Computed properties of CGeSi14 (P-4m2)

CGeSi14 was built from SnGeSi14 (P-4m2; itself made from GeSi7 by substitution) by replacing Sn by C.

Method
The geometry is from r2SCAN (VASP, 520 eV cutoff) under symmetry constraints. Single-point runs followed with PW91 (GPAW). Values from PBEsol (VASP) and the machine-learned potential PET-OMat-S follow a separate relaxation.

Computing times, on virtual CPUs of a shared server
Method | k-points | One run
r2SCAN (VASP) | 3×3×4 | not given
r2SCAN (GPAW) | 3×3×4 | 9.3 min on 4 CPUs
PBEsol (VASP) | 3×3×4 | not given
PW91 (GPAW) | 3×3×4 | 1.9 min on 2 CPUs
PET-OMat-S | n/a | under 1 s on 1 CPU
One run is the wall time to compute the 16-atom cell from scratch, at fixed geometry with those k-points, plus any analysis of its bands, orbitals and charges, which differs between methods.

The formation energy's elemental references include diamond-cubic C.

Structure
data_CGeSi14
_symmetry_space_group_name_H-M 'P-4m2'
_symmetry_Int_Tables_number 115
_cell_length_a 7.526
_cell_length_b 7.526
_cell_length_c 5.296
_cell_angle_alpha 90
_cell_angle_beta 90
_cell_angle_gamma 90
loop_
_atom_site_label
_atom_site_fract_x
_atom_site_fract_y
_atom_site_fract_z
Si1 0 0.2596 0.2666
Si2 0 0.5 0.0002
Si3 0.2625 0.2625 0.5
Si4 0.5 0.2817 0.2142
Ge1 0 0 0
C1 0.5 0.5 0

Properties
Property | Method and value
Band gap (eV) | r2SCAN gives 0.30, PBEsol gives 0.00, PW91 gives 0.15
Formation energy (eV/atom) | r2SCAN gives 0.078, PBEsol gives 0.076, PET-OMat-S gives 0.073
Volume per atom (Å³) | r2SCAN gives 18.75, PBEsol gives 18.66, PET-OMat-S gives 19.02
Bulk modulus (GPa) | PET-OMat-S gives 91
Harmonic-mean electron mass (m_e) | r2SCAN gives 0.308

In r2SCAN the gap is direct; the valence edge is mainly Si p. The tight-binding model GFN1-xTB disagrees on the volume per atom, giving 20.45 Å³.

Stability
At 0 K, PET-OMat-S finds no imaginary vibration in a supercell of 32 atoms. In r2SCAN it is unstable against its elements.